Monoclinic Ta2HfVC3 from first principles

Ta2HfVC3 was derived from Ta2V2C3 (C2/m) by replacing 50% of the V by Hf in an ordered pattern.

Method
We optimised the atoms and lattice with plane-wave r2SCAN in VASP, keeping the symmetry. For comparison we relaxed it with the machine-learned potential PET-OMat-S.

Computing times, on virtual CPUs of a shared Intel Xeon server
Method | k-points | One run
r2SCAN (VASP) | 12×12×7 | not given
mTASK (VASP) | 12×12×7 | not given
LAK (VASP) | 12×12×7 | not given
PET-OMat-S | n/a | under 1 s on 1 CPU
PBEsol+DMFT (w2dynamics) | 12×6×12 | 9.3 min on 8 CPUs
One run is the wall time to compute the 7-atom cell from scratch, at fixed geometry with those k-points, plus any analysis of its bands, orbitals and charges, which differs between methods. DMFT's k-points and times are for primitive cells, which can have fewer atoms, and one run covers its bands and all the iterations of its loop.

The formation energy's elemental references include diamond-cubic C. Optical values are for the mean permittivity over polarisations, from direct transitions, broadened by 0.1 eV or more, and lack excitons, local fields and phonons. They have a k-mesh of their own (18×18×12), which can leave them a few per cent off. Free electrons have Gaussian fillings of 0.2 eV here, and an assumed damping of 0.1 eV. In tests on known metals, the reflectance of orange or red light was typically 5 points off, but up to 30 in coloured ones such as copper and gold. In tests on known crystals, the index and extinction at 193 nm were typically 0.1 off, and at times 0.6. The density of states is a broadened average over interpolated bands, and can be 20% or more from the value at the Fermi level itself.

Structure
The crystal is monoclinic (Cm). Its primitive cell in POSCAR format:
Ta2HfVC3
1.0
5.1684 -1.5684 0.2
5.1684 1.5684 0.2
-1.2231 0 5.2613
C V Hf Ta
3 1 1 2
Direct
0.0039 0.0039 0.0186
0.245 0.245 0.7448
0.7432 0.7432 0.2479
0.14 0.14 0.362
0.8708 0.8708 0.625
0.3733 0.3733 0.1154
0.6237 0.6237 0.8863

Properties
Property | Method and value
Formation energy (eV/atom) | r2SCAN gives −0.771, PET-OMat-S gives −0.684
Volume per atom (Å³) | r2SCAN gives 12.30, PET-OMat-S gives 12.43
Reflectance at 589 nm (%) | r2SCAN gives 51.7
Refractive index at 589 nm | r2SCAN gives 3.52
Extinction coefficient at 193 nm | r2SCAN gives 2.15
Bulk modulus (GPa) | PET-OMat-S gives 218
Density of states at E_F (states/eV per atom) | r2SCAN gives 0.41

It has no band gap in r2SCAN, and the states at the Fermi level are mainly V d and Ta d. In GPAW, PBEsol gives an extinction coefficient at 193 nm of 2.00 (while in VASP it gives 2.22). Dynamical mean-field theory (PBEsol+DMFT in w2dynamics; U = 4.9 eV and J = 0.64 eV on V d) describes the paramagnet at 600 K. Such results depend on U and J. The paramagnet is a Fermi liquid. It has a mass enhancement of 1.1 and no large unscreened d moment.

Stability
At 0 K, PET-OMat-S finds no imaginary vibration in a supercell of 56 atoms.